Relaxed structures: Sc4As2PSe

In Sc4As2PSe, a fraction x of the P atoms was replaced by Sb. Every composition used one cell of 16 atoms with 2 of these sites, and the atoms and the lattice relaxed.

Sc4As2PSe (P2/m), relaxed in r2SCAN (VASP):
{"group": "P2/m", "cell": {"a": 6.652, "b": 3.842, "c": 6.665, "beta": 109.4}, "sites": [["As", "1a", 0, 0, 0], ["As", "1f", 0, 0.5, 0.5], ["P", "1e", 0.5, 0.5, 0], ["Sc", "2m", 0.2525, 0, 0.7585], ["Sc", "2n", 0.2458, 0.5, 0.2397], ["Se", "1g", 0.5, 0, 0.5]]}

Sc4As2PSe (P2/m), relaxed in PBEsol (VASP):
{"group": "P2/m", "cell": {"a": 6.573, "b": 3.796, "c": 6.585, "beta": 109.4}, "sites": [["As", "1a", 0, 0, 0], ["As", "1f", 0, 0.5, 0.5], ["P", "1e", 0.5, 0.5, 0], ["Sc", "2m", 0.2536, 0, 0.7585], ["Sc", "2n", 0.2473, 0.5, 0.2407], ["Se", "1g", 0.5, 0, 0.5]]}

Sc8As4SbPSe2 (C2/m), relaxed in PBEsol (VASP):
{"group": "C2/m", "cell": {"a": 13.335, "b": 7.707, "c": 7.697, "beta": 125.25}, "sites": [["As", "2a", 0, 0, 0], ["As", "2b", 0, 0.5, 0], ["As", "4e", 0.25, 0.25, 0], ["P", "2c", 0, 0, 0.5], ["Sb", "2d", 0, 0.5, 0.5], ["Sc", "4i", 0.2429, 0, 0.2361], ["Sc", "4i", 0.2466, 0, 0.7534], ["Sc", "8j", 0.0027, 0.2399, 0.7562], ["Se", "4f", 0.25, 0.25, 0.5]]}

Sc4As2SbSe (P2/m), relaxed in PBEsol (VASP):
{"group": "P2/m", "cell": {"a": 6.754, "b": 3.888, "c": 6.777, "beta": 109.3}, "sites": [["As", "1a", 0, 0, 0], ["As", "1e", 0.5, 0.5, 0], ["Sb", "1f", 0, 0.5, 0.5], ["Sc", "2m", 0.2612, 0, 0.7675], ["Sc", "2n", 0.2494, 0.5, 0.2351], ["Se", "1g", 0.5, 0, 0.5]]}
